Relaxed structures: PdTe2

Films of PdTe2 with (001) faces were cut to different thicknesses. Each has the bulk's composition, and bare surfaces. The in-plane lattice was held at the bulk's, and all atoms relaxed.

The (001) surface of PdTe2 (Pa-3), 6.6 Å film, relaxed in PBEsol (VASP):
12
Lattice="6.5778 0 0 0 6.5778 0 0 0 18.0187" pbc="T T F"
Te 4.21 2.386 6.472
Te 5.656 5.674 6.472
Pd 3.361 0.057 7.483
Pd 6.505 3.346 7.483
Te 0.799 0.847 7.917
Te 2.489 4.136 7.917
Te 4.088 0.847 10.102
Te 5.778 4.136 10.102
Pd 0.073 0.057 10.535
Pd 3.216 3.346 10.535
Te 0.921 2.386 11.546
Te 2.367 5.674 11.546

The (001) surface of PdTe2 (Pa-3), 9.8 Å film, relaxed in PBEsol (VASP):
18
Lattice="6.5778 0 0 0 6.5778 0 0 0 21.3006" pbc="T T F"
Te 4.14 2.331 6.48
Te 5.727 5.62 6.48
Pd 6.494 3.238 7.413
Pd 3.372 6.527 7.413
Te 0.831 0.781 7.997
Te 2.458 4.07 7.997
Te 4.138 0.852 9.868
Te 5.729 4.141 9.868
Pd 0 0 10.65
Pd 3.289 3.289 10.65
Te 0.849 2.436 11.432
Te 2.44 5.725 11.432
Te 4.12 2.508 13.303
Te 5.747 5.797 13.303
Pd 3.206 0.051 13.888
Pd 0.083 3.34 13.888
Te 0.851 0.958 14.821
Te 2.438 4.247 14.821

The (001) surface of PdTe2 (Pa-3), 13.1 Å film, relaxed in PBEsol (VASP):
24
Lattice="6.5778 0 0 0 6.5778 0 0 0 24.5825" pbc="T T F"
Te 4.197 2.338 6.471
Te 5.67 5.626 6.471
Pd 6.513 3.265 7.434
Pd 3.354 6.554 7.434
Te 0.822 0.793 7.982
Te 2.467 4.082 7.982
Te 4.117 0.906 9.872
Te 5.75 4.195 9.872
Pd 0.021 0.083 10.575
Pd 3.268 3.372 10.575
Te 0.863 2.482 11.51
Te 2.426 5.771 11.51
Te 4.152 2.482 13.072
Te 5.715 5.771 13.072
Pd 3.31 0.083 14.008
Pd 6.556 3.372 14.008
Te 0.828 0.906 14.711
Te 2.461 4.195 14.711
Te 4.111 0.793 16.6
Te 5.756 4.082 16.6
Pd 3.224 3.265 17.149
Pd 0.065 6.554 17.149
Te 0.908 2.338 18.112
Te 2.381 5.626 18.112
